Relaxed structures: Sr2H3I

Films of Sr2H3I with (11-20) faces were cut to different thicknesses. Each has the bulk's composition, and bare surfaces. Indices refer to the conventional cell of the ordered crystal (P-3m1). The in-plane lattice was held at the bulk's, and all atoms relaxed.

Sr2H3I (P-3m1), relaxed in PBE (GPAW):
{"group": "P-3m1", "cell": {"a": 4.243, "c": 7.703}, "sites": [["H", "1b", 0, 0, 0.5], ["H", "2d", "1/3", "2/3", 0.3575], ["I", "1a", 0, 0, 0], ["Sr", "2d", "1/3", "2/3", 0.6783]]}

The (11-20) surface of Sr2H3I (P-3m1), 4.2 Å film, relaxed in PBE (GPAW):
12
Lattice="7.7009 0 0 0 7.3502 0 0 0 15.1241" pbc="T T F"
H 4.835 1.03 6.335
I 0 3.675 6.295
H 2.866 6.32 6.335
H 3.85 3.675 6.692
Sr 2.459 1.293 6.822
Sr 5.241 6.057 6.822
Sr 5.241 2.382 8.302
Sr 2.459 4.968 8.302
H 3.85 0 8.432
I 0 0 8.829
H 2.866 2.645 8.789
H 4.835 4.705 8.789

The (11-20) surface of Sr2H3I (P-3m1), 6.4 Å film, relaxed in PBE (GPAW):
18
Lattice="7.7009 0 0 0 7.3502 0 0 0 17.2483" pbc="T T F"
I 0 3.675 6.251
H 4.894 1.006 6.401
H 2.807 6.344 6.401
Sr 2.56 1.372 6.611
Sr 5.141 5.978 6.611
H 3.85 3.675 6.837
I 0 0 8.624
H 3.85 0 8.624
H 2.668 2.43 8.624
Sr 5.313 2.474 8.624
Sr 2.388 4.876 8.624
H 5.033 4.921 8.624
H 3.85 3.675 10.411
Sr 2.56 1.372 10.637
Sr 5.141 5.978 10.637
H 4.894 1.006 10.847
H 2.807 6.344 10.847
I 0 3.675 10.998

The (11-20) surface of Sr2H3I (P-3m1), 8.5 Å film, relaxed in PBE (GPAW):
24
Lattice="7.7009 0 0 0 7.3502 0 0 0 19.3724" pbc="T T F"
I 0 3.675 6.234
H 4.879 1.022 6.377
H 2.822 6.328 6.377
Sr 2.54 1.344 6.681
Sr 5.161 6.006 6.681
H 3.85 3.675 6.811
H 3.85 0 8.516
Sr 5.272 2.447 8.503
Sr 2.429 4.903 8.503
I 0 0 8.571
H 2.736 2.441 8.755
H 4.965 4.909 8.755
H 4.965 1.234 10.618
H 2.736 6.116 10.618
I 0 3.675 10.802
Sr 2.429 1.228 10.869
H 3.85 3.675 10.856
Sr 5.272 6.122 10.869
H 3.85 0 12.561
Sr 5.161 2.331 12.691
Sr 2.54 5.019 12.691
H 2.822 2.653 12.996
H 4.879 4.697 12.996
I 0 0 13.138

The (11-20) surface of Sr2H3I (P-3m1), 10.6 Å film, relaxed in PBE (GPAW):
30
Lattice="7.7009 0 0 0 7.3502 0 0 0 21.4965" pbc="T T F"
I 0 3.675 6.221
H 4.877 1.01 6.409
H 2.823 6.34 6.409
Sr 2.546 1.363 6.653
Sr 5.155 5.987 6.653
H 3.85 3.675 6.81
I 0 0 8.529
H 3.85 0 8.611
Sr 5.277 2.463 8.557
Sr 2.424 4.887 8.557
H 2.739 2.441 8.705
H 4.962 4.909 8.705
Sr 2.502 1.226 10.748
H 4.979 1.231 10.748
I 0 3.675 10.748
H 3.85 3.675 10.748
H 2.722 6.119 10.748
Sr 5.198 6.124 10.748
H 2.739 2.441 12.792
H 4.962 4.909 12.792
H 3.85 0 12.886
Sr 5.277 2.463 12.94
Sr 2.424 4.887 12.94
I 0 0 12.967
H 3.85 3.675 14.686
Sr 2.546 1.363 14.843
Sr 5.155 5.987 14.843
H 4.877 1.01 15.088
H 2.823 6.34 15.088
I 0 3.675 15.276
